Relaxed structures: Cs2TeCl6

Films of Cs2TeCl6 with (111) faces were cut to different thicknesses. Each has the bulk's composition, and bare surfaces. Indices refer to the conventional cell of the ordered crystal (Fm-3m). The in-plane lattice was held at the bulk's, and all atoms relaxed.

Cs2TeCl6 (Fm-3m), relaxed in PBEsol (GPAW):
{"group": "Fm-3m", "cell": {"a": 10.376}, "sites": [["Cl", "24e", 0, 0, 0.2448], ["Cs", "8c", 0.25, 0.25, 0.25], ["Te", "4a", 0, 0, 0]]}

The (111) surface of Cs2TeCl6 (Fm-3m), 6.0 Å film, relaxed in r2SCAN (VASP):
9
Lattice="7.4565 0 0 -3.7283 6.4575 0 0 0 16.0107" pbc="T T F"
Cl -1.818 3.255 6.545
Cl 1.818 3.255 6.545
Cl 0 6.404 6.545
Cs 0 0 6.619
Te 0 4.305 8.005
Cs 3.728 2.153 9.392
Cl 0 2.206 9.466
Cl -1.818 5.355 9.466
Cl 1.818 5.355 9.466

The (111) surface of Cs2TeCl6 (Fm-3m), 6.0 Å film, relaxed in PBEsol (GPAW):
9
Lattice="7.3367 0 0 -3.6684 6.3538 0 0 0 16.0107" pbc="T T F"
Cl -1.807 3.192 6.551
Cl 1.807 3.192 6.551
Cl 0 6.323 6.551
Cs 0 0 6.656
Te 0 4.236 8.005
Cs 3.668 2.118 9.355
Cl 0 2.149 9.459
Cl -1.807 5.279 9.459
Cl 1.807 5.279 9.459

The (111) surface of Cs2TeCl6 (Fm-3m), 12.0 Å film, relaxed in r2SCAN (VASP):
18
Lattice="7.4565 0 0 -3.7283 6.4575 0 0 0 22.0321" pbc="T T F"
Cl -1.825 3.252 6.488
Cl 1.825 3.252 6.488
Cl 0 6.412 6.488
Cs 0 0 6.599
Te 0 4.305 7.914
Cl 0 2.227 9.424
Cl -1.8 5.344 9.424
Cl 1.8 5.344 9.424
Cs 3.728 2.153 9.514
Cs 0 4.305 12.518
Cl 1.929 1.113 12.608
Cl 5.528 1.113 12.608
Cl 3.728 4.231 12.608
Te 3.728 2.153 14.118
Cs 0 0 15.433
Cl 3.728 0.046 15.544
Cl 1.904 3.206 15.544
Cl 5.553 3.206 15.544

The (111) surface of Cs2TeCl6 (Fm-3m), 12.0 Å film, relaxed in PBEsol (GPAW):
18
Lattice="7.3367 0 0 -3.6684 6.3538 0 0 0 22.0321" pbc="T T F"
Cl -1.816 3.187 6.529
Cl 1.816 3.187 6.529
Cl 0 6.333 6.529
Cs 0 0 6.668
Te 0 4.236 7.945
Cs 3.668 2.118 9.534
Cl 0 2.173 9.451
Cl -1.787 5.267 9.451
Cl 1.787 5.267 9.451
Cs 0 4.236 12.498
Cl 1.882 1.086 12.581
Cl 5.455 1.086 12.581
Cl 3.668 4.181 12.581
Te 3.668 2.118 14.087
Cs 0 0 15.364
Cl 3.668 0.021 15.503
Cl 1.852 3.167 15.503
Cl 5.485 3.167 15.503

The (111) surface of Cs2TeCl6 (Fm-3m), 18.1 Å film, relaxed in r2SCAN (VASP):
27
Lattice="7.4565 0 0 -3.7283 6.4575 0 0 0 28.0535" pbc="T T F"
Cl -1.825 3.251 6.447
Cl 1.825 3.251 6.447
Cl 0 6.412 6.447
Cs 0 0 6.56
Te 0 4.305 7.874
Cl 0 2.228 9.384
Cl -1.799 5.344 9.384
Cl 1.799 5.344 9.384
Cs 3.728 2.153 9.463
Cs 0 4.305 12.486
Cl 1.922 1.109 12.552
Cl 5.535 1.109 12.552
Cl 3.728 4.239 12.552
Te 3.728 2.153 14.027
Cl 3.728 0.066 15.502
Cl 1.922 3.196 15.502
Cl 5.535 3.196 15.502
Cs 0 0 15.567
Cs 3.728 2.153 18.591
Cl 0 2.077 18.67
Cl -1.929 5.419 18.67
Cl 1.929 5.419 18.67
Te 0 0 20.18
Cs 0 4.305 21.494
Cl 1.825 1.054 21.606
Cl 5.632 1.054 21.606
Cl 3.728 4.35 21.606

The (111) surface of Cs2TeCl6 (Fm-3m), 18.1 Å film, relaxed in PBEsol (GPAW):
27
Lattice="7.3367 0 0 -3.6684 6.3538 0 0 0 28.0535" pbc="T T F"
Cl -1.816 3.187 6.516
Cl 1.816 3.187 6.516
Cl 0 6.333 6.516
Cs 0 0 6.654
Te 0 4.236 7.932
Cl 0 2.174 9.439
Cl -1.786 5.267 9.439
Cl 1.786 5.267 9.439
Cs 3.668 2.118 9.511
Cs 0 4.236 12.497
Cl 1.873 1.081 12.558
Cl 5.464 1.081 12.558
Cl 3.668 4.191 12.558
Te 3.668 2.118 14.027
Cl 3.668 0.045 15.495
Cl 1.873 3.155 15.495
Cl 5.464 3.155 15.495
Cs 0 0 15.557
Cs 3.668 2.118 18.542
Cl 0 2.062 18.615
Cl -1.882 5.323 18.615
Cl 1.882 5.323 18.615
Te 0 0 20.122
Cs 0 4.236 21.4
Cl 1.816 1.049 21.538
Cl 5.52 1.049 21.538
Cl 3.668 4.257 21.538
